Crystal record: PtCd4 (P4/nbm)

This crystal was modelled from PtPb4 (P4/nbm) by replacing Pb by Cd.

VASP relaxed the cell in PBEsol, with PBE PAW potentials (Cd, Pt), a 500 eV cutoff, Gaussian smearing of 0.1 eV. A copy was also relaxed with the machine-learned potential MACE-MPA-0.

Computing times, on virtual CPUs of a shared server
Method | k-points | One run
PBEsol (VASP) | 5×5×6 | 3.1 min on 2 CPUs
LAK (VASP) | 5×5×6 | 16 min on 2 CPUs
MACE-MPA-0 | n/a | under 1 s on 1 CPU
One run is the wall time to compute the 10-atom cell from scratch, at fixed geometry with those k-points, plus any analysis of its bands, orbitals and charges, which differs between methods.

A machine-learned potential finds that this structure, once disturbed, distorts and gains at least 47 meV per atom. The density of states is a broadened average over interpolated bands, and can be 20% or more from the value at the Fermi level itself.

The crystal is tetragonal, P4/nbm (No. 125, origin choice 1), with a = 5.965 Å, c = 5.866 Å. Its sites are Pt 2a (0, 0, 0); Cd 8m (0.327, 0.173, 0.276).

Property | PBEsol | MACE-MPA-0
Formation energy (eV/atom) | −0.081 | −0.123
Volume per atom (Å³) | 20.87 | 22.58
Density of states at E_F (states/eV per atom) | 0.27 | n/a

It has no band gap in PBEsol. With 7×7×8 k-points in place of 5×5×6, PBEsol gives a density of states at E_F of 0.22 states/eV per atom.

At 0 K, MACE-MPA-0 finds almost no stiffness against one strain.